Crystal record: AgIn2SbTe2 (I-4m2)

The starting structure is a calculated one, made by putting other elements into a structure from the Materials Project or the Crystallography Open Database and relaxing it with the learned potential PET-OMat.

r2SCAN: meta-GGA DFT (our DFT code), gave the structure
HSE06: hybrid DFT (our DFT code), relaxed for itself
PBEsol: plane-wave DFT (VASP), relaxed for itself
PET-OMAD-S: machine-learned potential, relaxed for itself

Computing times, on virtual CPUs of a shared AMD EPYC server
Method | k-points | One run
r2SCAN (our DFT code) | 5×5×5 | 61 s on 1 CPU
r2SCAN (VASP) | 5×5×5 | not given
PBEsol (VASP) | 5×5×5 | not given
LAK (VASP) | 5×5×5 | not given
TM (VASP) | 5×5×5 | not given
HSE06 (our DFT code) | 4×4×4 | 97 s on 2 CPUs
CAM-B3LYP (our DFT code) | 4×4×4 | 1.9 min on 2 CPUs
PET-OMAD-S | n/a | under 1 s on 1 CPU
One run is the wall time to compute the 6-atom cell from scratch, at fixed geometry with those k-points, plus any analysis of its bands, orbitals and charges, which differs between methods. Semilocal runs correct the energies, forces and stresses of HSE06 (our DFT code) and CAM-B3LYP (our DFT code) for a coarse k-mesh, and a single run's time leaves them out.

Spin-orbit coupling is left out of the properties listed below, though the crystal holds Sb and Te. The HSE06 k-mesh is coarse, which can put its gap about 0.1 eV off.

Tetragonal, I-4m2 (No. 119), with a = 4.601 Å, c = 19.570 Å
Ag 2a (0, 0, 0)
In 4e (0, 0, 0.3336)
Sb 2c (0, 1/2, 1/4)
Te 4f (1/2, 0, 0.0808)

In has 2 Sb at 2.82 and 2 Te at 2.85 Å; Ag has 4 Te at 2.79 Å.

Property | Method and value
Band gap (eV) | r2SCAN gives 0.09, HSE06 gives 0.48, PBEsol gives 0.00
Formation energy (eV/atom) | r2SCAN gives −0.318, HSE06 gives −0.345, PBEsol gives −0.160, PET-OMAD-S gives −0.163
Volume per atom (Å³) | r2SCAN gives 34.52, HSE06 gives 34.54, PBEsol gives 33.62, PET-OMAD-S gives 33.69
Bulk modulus (GPa) | PBEsol gives 44, PET-OMAD-S gives 39
Harmonic-mean electron mass (m_e) | HSE06 gives 0.048
Harmonic-mean hole mass (m_e) | HSE06 gives 0.12

The r2SCAN gap is so narrow that the bands may be crossed or inverted. CAM-B3LYP typically makes a semiconductor's gap 2.5 eV too wide. The hybrid CAM-B3LYP in our DFT code disagrees on the band gap, giving 2.68 eV.

At 0 K, r2SCAN finds no imaginary vibration at the zone centre.